Relaxed structures: Ga2Te2BrI

One point defect at a time was put into Ga2Te2BrI: I-on-Br antisite; Te-on-I antisite. The perfect cell has 36 atoms. Its lattice was held, and the atoms relaxed.

Ga2Te2BrI (Cm), relaxed in r2SCAN+D3(BJ):
{"group": "Cm", "cell": {"a": 15.433, "b": 4.124, "c": 7.201, "beta": 116.73}, "sites": [["Br", "2a", 0.443, 0.5, 0.2395], ["Ga", "2a", 0.0055, 0, 0.0017], ["Ga", "2a", 0.1476, 0.5, 0.8784], ["I", "2a", 0.2091, 0.5, 0.61], ["Te", "2a", 0.1986, 0, 0.1396], ["Te", "2a", 0.4554, 0, 0.7398]]}

Ga2Te2BrI (Cm), relaxed in rVV10:
{"group": "Cm", "cell": {"a": 15.377, "b": 4.21, "c": 7.12, "beta": 117.03}, "sites": [["Br", "2a", 0.4425, 0.5, 0.2567], ["Ga", "2a", 0.0061, 0, 0.0087], ["Ga", "2a", 0.1475, 0.5, 0.8727], ["I", "2a", 0.2083, 0.5, 0.5912], ["Te", "2a", 0.2038, 0, 0.1427], ["Te", "2a", 0.451, 0, 0.7372]]}

Ga2Te2BrI (Cm), relaxed in r2SCAN+D4:
{"group": "Cm", "cell": {"a": 15.475, "b": 4.129, "c": 7.227, "beta": 116.57}, "sites": [["Br", "2a", 0.443, 0.5, 0.238], ["Ga", "2a", 0.0054, 0, 0.0011], ["Ga", "2a", 0.1476, 0.5, 0.8788], ["I", "2a", 0.2094, 0.5, 0.6118], ["Te", "2a", 0.1979, 0, 0.1388], ["Te", "2a", 0.456, 0, 0.7406]]}

A neutral I-on-Br antisite in Ga2Te2BrI (Cm), 36-atom cell, relaxed in r2SCAN+D3(BJ):
36
Lattice="5.4323 6.1865 5.648 -5.4323 6.1865 -5.648 -9.8085 -6.1865 8.0738" pbc="T T T"
I -6.156 6.187 -0.704
Br -6.235 2.04 -0.558
Te -2.706 4.123 -0.478
Te -2.706 8.25 -0.478
Ga -0.067 4.127 -0.01
Ga -0.067 8.246 -0.01
Te -10.346 2.062 0.741
Ga -7.704 2.062 1.227
Ga -2.505 2.066 1.197
Ga -2.504 6.187 1.19
Ga -2.505 10.307 1.197
Te 0.125 2.069 1.664
Te 0.123 6.187 1.669
Te 0.125 10.304 1.664
Ga -10.14 0 2.408
Ga -10.153 4.118 2.418
Te -7.517 0 2.902
Te -7.529 4.119 2.913
I -4.055 -2.071 3.17
I -4.055 2.071 3.17
I -4.035 6.187 3.178
I -11.664 0 4.4
Br -0.803 4.146 5.09
Te 2.713 6.187 5.181
Ga 5.354 6.187 5.647
Br -8.404 -2.057 6.281
Br -8.404 2.057 6.281
Br -8.416 6.187 6.288
Te -4.941 0 6.408
Te -4.914 4.124 6.389
Ga -2.304 0 6.898
Ga -2.272 4.124 6.875
Ga -4.72 2.068 8.066
Te -2.097 2.068 8.561
I -6.239 -2.065 10.061
I -6.239 2.065 10.061

A neutral I-on-Br antisite in Ga2Te2BrI (Cm), 36-atom cell, relaxed in rVV10:
36
Lattice="5.3978 6.3147 5.5602 -5.3978 6.3147 -5.5602 -9.7861 -6.3147 7.9868" pbc="T T T"
I -6.1 6.315 -0.787
Br -6.161 2.092 -0.657
Te -2.763 4.211 -0.471
Te -2.763 8.419 -0.471
Ga -0.059 4.215 -0.057
Ga -0.059 8.415 -0.057
Te -10.376 2.105 0.741
Ga -7.668 2.108 1.179
Ga -2.505 2.111 1.227
Ga -2.501 6.315 1.224
Ga -2.505 10.518 1.227
Te 0.188 2.114 1.644
Te 0.188 10.516 1.644
Te 0.185 6.315 1.656
Ga -10.111 0 2.432
Ga -10.131 4.201 2.445
Te -7.428 0 2.879
Te -7.449 4.2 2.907
I -4.075 -2.116 3.262
I -4.075 2.116 3.262
I -4.061 6.315 3.266
I -11.65 0 4.488
Br -0.763 4.223 4.903
Te 2.617 6.315 5.103
Ga 5.325 6.315 5.511
Br -8.34 -2.095 6.09
Br -8.34 2.095 6.09
Br -8.352 6.315 6.101
Te -5.012 0 6.326
Te -4.978 4.21 6.301
Ga -2.27 4.206 6.739
Ga -2.314 0 6.782
Ga -4.733 2.114 8.005
Te -2.052 2.114 8.467
I -6.263 -2.108 10.066
I -6.263 2.108 10.066

A neutral I-on-Br antisite in Ga2Te2BrI (Cm), 36-atom cell, relaxed in r2SCAN+D4:
36
Lattice="5.4585 6.193 5.682 -5.4585 6.193 -5.682 -9.8275 -6.193 8.0952" pbc="T T T"
I -6.177 6.193 -0.709
Br -6.259 2.041 -0.56
Te -2.706 4.127 -0.481
Te -2.706 8.259 -0.481
Ga -0.067 4.131 -0.005
Ga -0.067 8.255 -0.005
Te -10.369 2.065 0.733
Ga -7.727 2.064 1.225
Ga -2.511 2.068 1.195
Ga -2.51 6.193 1.188
Ga -2.511 10.318 1.195
Te 0.12 2.071 1.669
Te 0.118 6.193 1.673
Te 0.12 10.315 1.669
Ga -10.169 0 2.401
Ga -10.18 4.123 2.41
Te -7.545 0 2.901
Te -7.555 4.124 2.91
I -4.063 -2.073 3.168
I -4.063 2.073 3.168
I -4.043 6.193 3.176
I -11.697 0 4.391
Br -0.8 4.152 5.122
Te 2.739 6.193 5.213
Ga 5.381 6.193 5.685
Br -8.423 -2.059 6.306
Br -8.423 2.059 6.306
Br -8.435 6.193 6.313
Te -4.937 0 6.433
Te -4.911 4.129 6.415
Ga -2.299 0 6.927
Ga -2.269 4.129 6.907
Ga -4.722 2.07 8.092
Te -2.097 2.069 8.592
I -6.244 -2.068 10.085
I -6.244 2.068 10.085

A neutral Te-on-I antisite in Ga2Te2BrI (Cm), 36-atom cell, spin-polarized, relaxed in r2SCAN+D3(BJ):
36
Lattice="5.4323 6.1865 5.648 -5.4323 6.1865 -5.648 -9.8085 -6.1865 8.0738" pbc="T T T"
Br -6.218 2.059 -0.566
Br -6.234 6.187 -0.574
Te -2.717 4.13 -0.475
Te -2.717 8.243 -0.475
Ga -0.075 4.122 -0.004
Ga -0.075 8.251 -0.004
Te -10.326 2.027 0.746
Ga -7.689 2.039 1.221
Ga -2.524 2.055 1.188
Ga -2.5 6.187 1.193
Ga -2.524 10.318 1.188
Te 0.106 2.051 1.664
Te 0.131 6.187 1.668
Te 0.106 10.322 1.664
Ga -10.115 4.098 2.383
Ga -10.17 0 2.505
Te -7.495 0 2.905
Te -7.498 4.121 2.883
I -4.034 -2.064 3.191
I -4.034 2.064 3.191
I -4.028 6.187 3.178
Te -11.783 0 4.449
Br -0.786 4.128 5.082
Te 2.698 6.187 5.161
Ga 5.346 6.187 5.627
Br -8.473 6.187 6.23
Br -8.406 -2.065 6.291
Br -8.406 2.065 6.291
Te -4.921 0 6.405
Te -4.894 4.159 6.394
Ga -2.266 0 6.864
Ga -2.257 4.148 6.869
Ga -4.682 2.088 8.031
Te -2.066 2.066 8.531
I -6.22 -2.216 10.029
I -6.22 2.216 10.029

A neutral Te-on-I antisite in Ga2Te2BrI (Cm), 36-atom cell, spin-polarized, relaxed in rVV10:
36
Lattice="5.3978 6.3147 5.5602 -5.3978 6.3147 -5.5602 -9.7861 -6.3147 7.9868" pbc="T T T"
Br -6.14 6.315 -0.68
Br -6.16 2.09 -0.648
Te -2.737 4.215 -0.506
Te -2.737 8.414 -0.506
Te -10.377 2.056 0.777
Ga -7.675 2.074 1.187
Ga -2.517 2.105 1.222
Ga -2.496 6.315 1.195
Ga -2.517 10.524 1.222
Te 0.187 2.086 1.648
Te 0.187 10.544 1.648
Te 0.19 6.315 1.658
Ga -10.094 4.2 2.399
Ga -10.179 0 2.61
Te -7.436 0 2.916
Te -7.416 4.21 2.861
I -4.047 6.315 3.239
I -4.057 -2.118 3.281
I -4.057 2.118 3.281
Te -11.863 0 4.565
Br -0.762 4.225 4.913
Te 2.598 6.315 5.088
Ga 5.304 6.315 5.485
Br -8.338 -2.096 6.09
Br -8.338 2.096 6.09
Br -8.388 6.315 6.065
Te -4.968 0 6.285
Te -4.98 4.259 6.338
Ga -2.252 0 6.717
Ga -2.277 4.241 6.747
Ga -9.826 -2.108 7.941
Ga -9.826 2.108 7.941
Ga -4.697 2.115 7.96
Te -2.019 2.105 8.421
I -6.238 -2.158 10.03
I -6.238 2.158 10.03

A neutral Te-on-I antisite in Ga2Te2BrI (Cm), 36-atom cell, spin-polarized, relaxed in r2SCAN+D4:
36
Lattice="5.4585 6.193 5.682 -5.4585 6.193 -5.682 -9.8275 -6.193 8.0952" pbc="T T T"
Br -6.241 2.061 -0.568
Br -6.259 6.193 -0.577
Te -2.716 4.135 -0.477
Te -2.716 8.251 -0.477
Ga -0.075 4.126 0
Ga -0.075 8.26 0
Te -10.348 2.03 0.737
Ga -7.711 2.041 1.219
Ga -2.529 2.057 1.187
Ga -2.505 6.193 1.193
Ga -2.529 10.329 1.187
Te 0.102 2.053 1.668
Te 0.127 6.193 1.672
Te 0.102 10.333 1.668
Ga -10.143 4.102 2.376
Ga -10.199 0 2.496
Te -7.522 0 2.903
Te -7.525 4.125 2.881
I -4.043 -2.065 3.187
I -4.043 2.065 3.187
I -4.037 6.193 3.176
Te -11.815 0 4.439
Br -0.782 4.132 5.114
Te 2.724 6.193 5.193
Ga 5.372 6.193 5.665
Br -8.425 -2.067 6.317
Br -8.425 2.067 6.317
Br -8.494 6.193 6.254
Te -4.919 0 6.433
Te -4.89 4.163 6.419
Ga -2.263 0 6.895
Ga -2.252 4.152 6.901
Ga -4.684 2.092 8.058
Te -2.067 2.068 8.563
I -6.224 -2.223 10.055
I -6.224 2.223 10.055
